Relaxed structures: Ag2AlGaSe4

Biaxial strain was applied to Ag2AlGaSe4 in the (001) plane. Positive strain is tensile. The atoms and the rest of the lattice relaxed, so that the only stress is the imposed one.

Ag2AlGaSe4 (I-4), -1.6% biaxial strain in the (001) plane, relaxed in r2SCAN (VASP):
{"group": "I-4", "cell": {"a": 5.909, "c": 11.219}, "sites": [["Ag", "2a", 0, 0, 0], ["Ag", "2d", 0, 0.5, 0.75], ["Al", "2c", 0, 0.5, 0.25], ["Ga", "2b", 0, 0, 0.5], ["Se", "8g", 0.2165, 0.7487, 0.374]]}

Ag2AlGaSe4 (I-4), -1.6% biaxial strain in the (001) plane, relaxed in PBEsol (VASP):
{"group": "I-4", "cell": {"a": 5.819, "c": 11.323}, "sites": [["Ag", "2a", 0, 0, 0], ["Ag", "2d", 0, 0.5, 0.75], ["Al", "2c", 0, 0.5, 0.25], ["Ga", "2b", 0, 0, 0.5], ["Se", "8g", 0.2235, 0.749, 0.3742]]}

Ag2AlGaSe4 (I-4), -0.8% biaxial strain in the (001) plane, relaxed in r2SCAN (VASP):
{"group": "I-4", "cell": {"a": 5.957, "c": 11.091}, "sites": [["Ag", "2a", 0, 0, 0], ["Ag", "2d", 0, 0.5, 0.75], ["Al", "2c", 0, 0.5, 0.25], ["Ga", "2b", 0, 0, 0.5], ["Se", "8g", 0.2159, 0.7487, 0.3739]]}

Ag2AlGaSe4 (I-4), -0.8% biaxial strain in the (001) plane, relaxed in PBEsol (VASP):
{"group": "I-4", "cell": {"a": 5.866, "c": 11.194}, "sites": [["Ag", "2a", 0, 0, 0], ["Ag", "2d", 0, 0.5, 0.75], ["Al", "2c", 0, 0.5, 0.25], ["Ga", "2b", 0, 0, 0.5], ["Se", "8g", 0.2231, 0.7491, 0.3742]]}

Ag2AlGaSe4 (I-4), +0.8% biaxial strain in the (001) plane, relaxed in r2SCAN (VASP):
{"group": "I-4", "cell": {"a": 6.053, "c": 10.828}, "sites": [["Ag", "2a", 0, 0, 0], ["Ag", "2d", 0, 0.5, 0.75], ["Al", "2c", 0, 0.5, 0.25], ["Ga", "2b", 0, 0, 0.5], ["Se", "8g", 0.2148, 0.7488, 0.3739]]}

Ag2AlGaSe4 (I-4), +0.8% biaxial strain in the (001) plane, relaxed in PBEsol (VASP):
{"group": "I-4", "cell": {"a": 5.961, "c": 10.933}, "sites": [["Ag", "2a", 0, 0, 0], ["Ag", "2d", 0, 0.5, 0.75], ["Al", "2c", 0, 0.5, 0.25], ["Ga", "2b", 0, 0, 0.5], ["Se", "8g", 0.2222, 0.7491, 0.3741]]}

Ag2AlGaSe4 (I-4), +1.6% biaxial strain in the (001) plane, relaxed in r2SCAN (VASP):
{"group": "I-4", "cell": {"a": 6.101, "c": 10.693}, "sites": [["Ag", "2a", 0, 0, 0], ["Ag", "2d", 0, 0.5, 0.75], ["Al", "2c", 0, 0.5, 0.25], ["Ga", "2b", 0, 0, 0.5], ["Se", "8g", 0.2142, 0.7488, 0.3738]]}

Ag2AlGaSe4 (I-4), +1.6% biaxial strain in the (001) plane, relaxed in PBEsol (VASP):
{"group": "I-4", "cell": {"a": 6.008, "c": 10.798}, "sites": [["Ag", "2a", 0, 0, 0], ["Ag", "2d", 0, 0.5, 0.75], ["Al", "2c", 0, 0.5, 0.25], ["Ga", "2b", 0, 0, 0.5], ["Se", "8g", 0.2218, 0.7492, 0.374]]}

Ag2AlGaSe4 (I-4), +1.6% biaxial strain in the (001) plane, other dimensions held, relaxed in r2SCAN (VASP):
{"group": "I-4", "cell": {"a": 6.101, "c": 10.962}, "sites": [["Ag", "2a", 0, 0, 0], ["Ag", "2d", 0, 0.5, 0.75], ["Al", "2c", 0, 0.5, 0.25], ["Ga", "2b", 0, 0, 0.5], ["Se", "8g", 0.2134, 0.7487, 0.3738]]}

Ag2AlGaSe4 (I-4), +1.6% biaxial strain in the (001) plane, other dimensions held, relaxed in PBEsol (VASP):
{"group": "I-4", "cell": {"a": 6.008, "c": 11.064}, "sites": [["Ag", "2a", 0, 0, 0], ["Ag", "2d", 0, 0.5, 0.75], ["Al", "2c", 0, 0.5, 0.25], ["Ga", "2b", 0, 0, 0.5], ["Se", "8g", 0.2214, 0.7491, 0.3741]]}
